Relaxed structures: YTaO4

One point defect at a time was put into YTaO4: O vacancy (4-fold site); Y-on-Ta antisite. The perfect cell has 24 atoms. Its lattice was held, and the atoms relaxed.

A neutral O vacancy (4-fold site) in YTaO4 (P2/c), 24-atom cell, relaxed in r2SCAN (VASP):
23
Lattice="4.3863 0 5.3923 -5.1191 5.4658 -0.1325 -5.1191 -5.4658 -0.1325" pbc="T T T"
O -7.76 -0.342 -0.187
O -2.616 -0.328 -0.026
O -5.183 -2.266 0.407
O -5.23 3.271 0.381
Ta -4 -1.053 1.227
Y -6.578 1.466 1.162
Ta -4.021 4.44 1.186
Y -1.47 1.468 1.285
O -2.859 -2.294 2.044
O -2.852 3.184 1.995
O -5.375 -0.362 2.494
O -3.014 -5.137 2.596
O -0.274 -0.314 2.552
O -3.009 0.31 2.604
O -0.492 -3.242 3.213
O -0.448 2.266 3.162
Y -1.815 -1.461 3.902
Ta -4.388 1.03 3.878
Y -1.859 3.979 3.866
Ta 0.742 1.068 3.97
O -3.23 -3.179 4.665
O -3.246 2.269 4.694
O -0.606 0.359 5.238

A neutral O vacancy (4-fold site) in YTaO4 (P2/c), 24-atom cell, relaxed in PBEsol (VASP):
23
Lattice="4.3604 0 5.354 -5.1034 5.4221 -0.1198 -5.1034 -5.4221 -0.1198" pbc="T T T"
O -7.725 -0.324 -0.156
O -2.6 -0.31 -0.014
O -5.171 -2.269 0.417
O -5.229 3.23 0.399
Ta -3.99 -1.044 1.228
Y -6.562 1.45 1.168
Ta -4.011 4.404 1.19
Y -1.469 1.457 1.279
O -2.849 -2.292 2.038
O -2.841 3.143 1.988
O -5.369 -0.349 2.485
O -0.284 -0.298 2.53
O -3.005 -5.108 2.595
O -3 0.296 2.607
O -0.464 2.263 3.15
O -0.507 -3.207 3.202
Y -1.819 -1.447 3.886
Ta -4.385 1.015 3.867
Ta 0.731 1.058 3.946
Y -1.861 3.952 3.853
O -3.227 -3.134 4.646
O -3.245 2.267 4.673
O -0.622 0.341 5.203
